Relaxed structures: RhPt2Zn

One point defect at a time was put into RhPt2Zn: Pt-on-Zn antisite; Pt vacancy. The perfect cell has 32 atoms. Its lattice was held, and the atoms relaxed.

RhPt2Zn (I4/mmm), spin-polarized, relaxed in PBEsol:
{"group": "I4/mmm", "cell": {"a": 3.849, "c": 7.671}, "sites": [["Pt", "4d", 0, 0.5, 0.25], ["Rh", "2a", 0, 0, 0], ["Zn", "2b", 0, 0, 0.5]]}

A neutral Pt-on-Zn antisite in RhPt2Zn (I4/mmm), 32-atom cell, spin-polarized, relaxed in r2SCAN:
{"group": "I4/mmm", "cell": {"a": 7.759, "c": 15.404}, "sites": [["Pt", "2a", 0, 0, 0], ["Pt", "16n", 0, 0.2494, 0.3758], ["Pt", "16n", 0, 0.2523, 0.1267], ["Rh", "4d", 0, 0.5, 0.25], ["Rh", "4e", 0, 0, 0.2508], ["Rh", "8h", 0.2494, 0.2494, 0], ["Zn", "2b", 0, 0, 0.5], ["Zn", "4c", 0, 0.5, 0], ["Zn", "8f", 0.25, 0.25, 0.25]]}

A neutral Pt-on-Zn antisite in RhPt2Zn (I4/mmm), 32-atom cell, spin-polarized, relaxed in PBEsol:
{"group": "I4/mmm", "cell": {"a": 7.699, "c": 15.343}, "sites": [["Pt", "2a", 0, 0, 0], ["Pt", "16n", 0, 0.2487, 0.3754], ["Pt", "16n", 0, 0.2518, 0.1269], ["Rh", "4d", 0, 0.5, 0.25], ["Rh", "4e", 0, 0, 0.2503], ["Rh", "8h", 0.2498, 0.2498, 0.5], ["Zn", "2b", 0, 0, 0.5], ["Zn", "4c", 0, 0.5, 0], ["Zn", "8f", 0.25, 0.25, 0.25]]}

A neutral Pt vacancy in RhPt2Zn (I4/mmm), 32-atom cell, spin-polarized, relaxed in r2SCAN:
{"group": "I-4m2", "cell": {"a": 7.759, "c": 15.404}, "sites": [["Pt", "2a", 0, 0, 0], ["Pt", "2b", 0, 0, 0.5], ["Pt", "2c", 0, 0.5, 0.25], ["Pt", "4e", 0, 0, 0.2499], ["Pt", "4f", 0, 0.5, 0.5019], ["Pt", "8g", 0.2497, 0.2497, 0.5], ["Pt", "8h", 0.248, 0.252, 0.75], ["Rh", "8i", 0, 0.2506, 0.375], ["Rh", "8i", 0, 0.2532, 0.8724], ["Zn", "8i", 0, 0.2491, 0.1241], ["Zn", "8i", 0, 0.2571, 0.6289]]}

A neutral Pt vacancy in RhPt2Zn (I4/mmm), 32-atom cell, spin-polarized, relaxed in PBEsol:
{"group": "I-4m2", "cell": {"a": 7.699, "c": 15.343}, "sites": [["Pt", "2a", 0, 0, 0], ["Pt", "2b", 0, 0, 0.5], ["Pt", "2c", 0, 0.5, 0.25], ["Pt", "4e", 0, 0, 0.248], ["Pt", "4f", 0, 0.5, 0.5029], ["Pt", "8g", 0.2496, 0.2496, 0.5], ["Pt", "8h", 0.2494, 0.2506, 0.75], ["Rh", "8i", 0, 0.2495, 0.3751], ["Rh", "8i", 0, 0.2542, 0.8722], ["Zn", "8i", 0, 0.2492, 0.1234], ["Zn", "8i", 0, 0.2571, 0.6297]]}
